Relaxed structures: GeO2

In GeO2, one Ge atom in 12 was replaced by In or Bi. All runs used one cell of 36 atoms, in which the atoms and the lattice relaxed.

In substituting for Ge in GeO2 (Ama2), 1 in 12, spin-polarized, relaxed in HSE06:
36
Lattice="8.7601 0.0582 0.0233 -0.0098 -4.6058 7.7497 -0.0506 -4.6082 -7.7512" pbc="T T T"
O 4.258 -4.579 -3.27
O 8.695 -4.587 -3.184
Ge 0.5 -6.193 -2.586
Ge 3.735 -6.111 -2.614
Ge 4.888 -3.118 -2.571
Ge 8.091 -3.23 -2.312
O 2.119 -6.053 -1.964
O 6.451 -3.333 -1.799
O 4.821 -6.478 -1.311
O 3.781 -2.614 -1.337
O 8.199 -6.485 -1.239
O 0.432 -2.829 -1.094
Ge 8.13 -7.757 -0.041
Ge 4.859 -7.661 -0.034
Ge 0.518 -1.473 0.025
Ge 3.766 -1.449 -0.042
O 6.484 -7.862 0.521
O 2.153 -1.412 0.602
O 4.852 -1.858 1.248
O 0.405 -7.603 1.279
O 3.885 -7.195 1.327
O 8.232 -1.604 1.414
O 8.475 -4.391 1.807
O 4.652 -4.581 1.959
In 0.715 -6.036 2.455
Ge 4.948 -2.981 2.574
Ge 8.123 -2.904 2.578
Ge 4.021 -6.059 2.65
O 6.526 -2.815 3.284
O 2.472 -5.906 3.374
O 3.792 -2.652 3.835
O 5.161 -6.604 3.876
O 0.496 -2.73 3.872
O 8.229 -6.416 4.293
O 8.702 -4.632 6.913
O 4.249 -4.524 7.045

In substituting for Ge in GeO2 (Ama2), 1 in 12, spin-polarized, relaxed in PBEsol:
36
Lattice="8.6775 0.0477 -0.0004 -0.0255 -4.5246 7.7224 -0.0244 -4.5301 -7.7257" pbc="T T T"
O -0.007 -4.506 -3.308
O 4.228 -4.515 -3.333
Ge 0.518 -6.036 -2.613
Ge 3.72 -6.026 -2.586
Ge 4.871 -3.086 -2.539
Ge 8.029 -3.079 -2.419
O 2.113 -5.971 -1.884
O 6.422 -3.326 -1.752
O 4.84 -6.305 -1.269
O 8.047 -6.328 -1.332
O 3.71 -2.66 -1.296
O 0.464 -2.864 -1.082
Ge 8.079 -7.605 -0.126
Ge 4.853 -7.537 -0.021
Ge 0.518 -1.474 -0.007
Ge 3.745 -1.441 -0.035
O 6.483 -7.676 0.607
O 2.137 -1.353 0.653
O 0.574 -7.416 1.135
O 4.852 -1.764 1.284
O 3.82 -7.192 1.353
O 8.112 -1.53 1.369
O 8.45 -4.322 1.7
O 4.551 -4.519 1.861
Ge 8.063 -2.848 2.535
In 0.535 -6.029 2.603
Ge 3.942 -5.986 2.624
Ge 4.892 -2.948 2.574
O 6.481 -2.833 3.31
O 2.392 -5.812 3.391
O 0.561 -2.698 3.833
O 5.084 -6.415 3.91
O 3.731 -2.703 3.866
O 7.959 -6.25 4.196
O 8.598 -4.568 6.788
O 4.266 -4.471 6.942

In substituting for Ge in GeO2 (Ama2), 1 in 12, spin-polarized, relaxed in r2SCAN:
36
Lattice="8.7043 0.0625 0.0254 -0.0102 -4.5546 7.612 -0.0551 -4.5588 -7.6146" pbc="T T T"
O 4.221 -4.532 -3.305
O 8.645 -4.536 -3.186
Ge 3.701 -6.044 -2.592
Ge 0.494 -6.125 -2.523
Ge 4.863 -3.102 -2.545
Ge 8.022 -3.19 -2.294
O 2.109 -5.981 -1.881
O 6.398 -3.344 -1.724
O 4.835 -6.369 -1.313
O 3.713 -2.625 -1.334
O 8.12 -6.346 -1.165
O 0.449 -2.813 -1.078
Ge 4.816 -7.575 -0.053
Ge 3.741 -1.426 -0.067
Ge 8.063 -7.651 0.001
Ge 0.519 -1.441 0.031
O 6.419 -7.787 0.571
O 2.148 -1.385 0.637
O 4.873 -1.789 1.202
O 0.401 -7.561 1.33
O 3.792 -7.141 1.288
O 8.152 -1.548 1.41
O 8.413 -4.351 1.732
O 4.633 -4.532 1.835
In 0.714 -5.966 2.496
Ge 4.919 -2.947 2.505
Ge 8.062 -2.88 2.544
Ge 4.006 -5.986 2.589
O 6.473 -2.798 3.279
O 2.495 -5.81 3.391
O 3.718 -2.66 3.738
O 5.191 -6.514 3.787
O 0.508 -2.76 3.835
O 8.154 -6.285 4.267
O 4.214 -4.466 6.83
O 8.659 -4.547 6.764

Bi substituting for Ge in GeO2 (Ama2), 1 in 12, spin-polarized, relaxed in HSE06:
36
Lattice="8.8375 -0.1021 0.0732 0.1176 -4.6206 7.7765 -0.0143 -4.5093 -7.7131" pbc="T T T"
O 4.429 -4.663 -3.208
O 0.087 -4.539 -3.243
Ge 0.605 -6.063 -2.578
Ge 3.848 -6.143 -2.496
Ge 5.073 -3.212 -2.485
Ge 8.274 -3.21 -2.41
O 2.212 -6.039 -1.91
O 6.653 -3.433 -1.796
O 4.912 -6.494 -1.166
O 8.364 -6.53 -1.195
O 3.941 -2.792 -1.229
O 0.457 -2.788 -1.108
Ge 8.357 -7.77 0.024
Ge 3.826 -1.57 0.001
Ge 0.564 -1.444 -0.016
Ge 5.077 -7.72 0.055
O 6.718 -7.891 0.59
O 2.196 -1.44 0.59
O 0.564 -7.37 1.303
O 4.839 -1.94 1.362
O 8.342 -1.66 1.438
O 4.121 -7.347 1.461
O 8.402 -4.462 1.833
O 4.706 -4.687 2.049
Bi 0.8 -5.841 2.642
Ge 8.158 -2.922 2.618
Ge 4.991 -3.079 2.661
Ge 4.234 -6.207 2.773
O 6.576 -2.833 3.34
O 2.686 -6.189 3.585
O 0.506 -2.72 3.835
O 5.363 -6.651 4.02
O 3.856 -2.836 3.957
O 8.387 -6.549 4.201
O 0.163 -4.622 6.926
O 4.492 -4.694 7.077

Bi substituting for Ge in GeO2 (Ama2), 1 in 12, spin-polarized, relaxed in PBEsol:
36
Lattice="8.7611 0.0448 0.0457 0.0174 -4.5387 7.7557 -0.0642 -4.5061 -7.7367" pbc="T T T"
O 0.003 -4.504 -3.311
O 4.255 -4.511 -3.29
Ge 0.511 -6.038 -2.614
Ge 3.727 -6.016 -2.547
Ge 4.937 -3.091 -2.505
Ge 8.108 -3.081 -2.379
O 2.104 -5.985 -1.878
O 6.493 -3.344 -1.73
O 8.113 -6.338 -1.299
O 3.777 -2.672 -1.256
O 4.833 -6.287 -1.215
O 0.442 -2.889 -1.068
Ge 8.122 -7.625 -0.108
Ge 4.879 -7.523 0.028
Ge 0.518 -1.483 -0.024
Ge 3.763 -1.445 -0.006
O 6.523 -7.681 0.615
O 2.137 -1.369 0.644
O 0.534 -7.492 1.135
O 4.855 -1.744 1.332
O 3.881 -7.155 1.426
O 8.196 -1.501 1.404
O 8.459 -4.296 1.746
O 4.693 -4.518 1.932
Bi 0.624 -5.999 2.614
Ge 4.96 -2.923 2.623
Ge 8.119 -2.794 2.587
Ge 4.085 -5.974 2.716
O 6.542 -2.735 3.36
O 2.54 -5.791 3.523
O 0.561 -2.714 3.824
O 3.792 -2.719 3.917
O 5.212 -6.442 3.982
O 8.079 -6.281 4.252
O 8.716 -4.606 6.83
O 4.308 -4.476 7.016

Bi substituting for Ge in GeO2 (Ama2), 1 in 12, spin-polarized, relaxed in r2SCAN:
36
Lattice="8.7835 -0.1532 0.0921 0.1617 -4.5701 7.6809 -0.0047 -4.4271 -7.5989" pbc="T T T"
O 0.118 -4.455 -3.263
O 4.443 -4.642 -3.211
Ge 0.629 -5.96 -2.542
Ge 3.846 -6.087 -2.434
Ge 5.073 -3.209 -2.431
Ge 8.254 -3.191 -2.37
O 2.218 -5.948 -1.822
O 6.645 -3.423 -1.714
O 3.902 -2.852 -1.182
O 4.942 -6.391 -1.114
O 8.303 -6.431 -1.149
O 0.519 -2.758 -1.093
Ge 3.811 -1.587 0.012
Ge 0.581 -1.398 -0.01
Ge 5.105 -7.652 0.079
Ge 8.363 -7.674 0.072
O 2.198 -1.417 0.647
O 6.732 -7.82 0.667
O 0.658 -7.239 1.31
O 4.855 -1.913 1.367
O 8.259 -1.631 1.436
O 4.11 -7.352 1.479
O 8.311 -4.452 1.78
O 4.68 -4.679 1.987
Bi 0.877 -5.676 2.629
Ge 4.963 -3.085 2.645
Ge 8.091 -2.921 2.595
Ge 4.246 -6.188 2.771
O 6.532 -2.837 3.372
O 2.718 -6.185 3.626
O 0.534 -2.726 3.769
O 3.797 -2.894 3.929
O 5.418 -6.567 4.004
O 8.369 -6.448 4.179
O 0.237 -4.535 6.804
O 4.534 -4.694 6.925
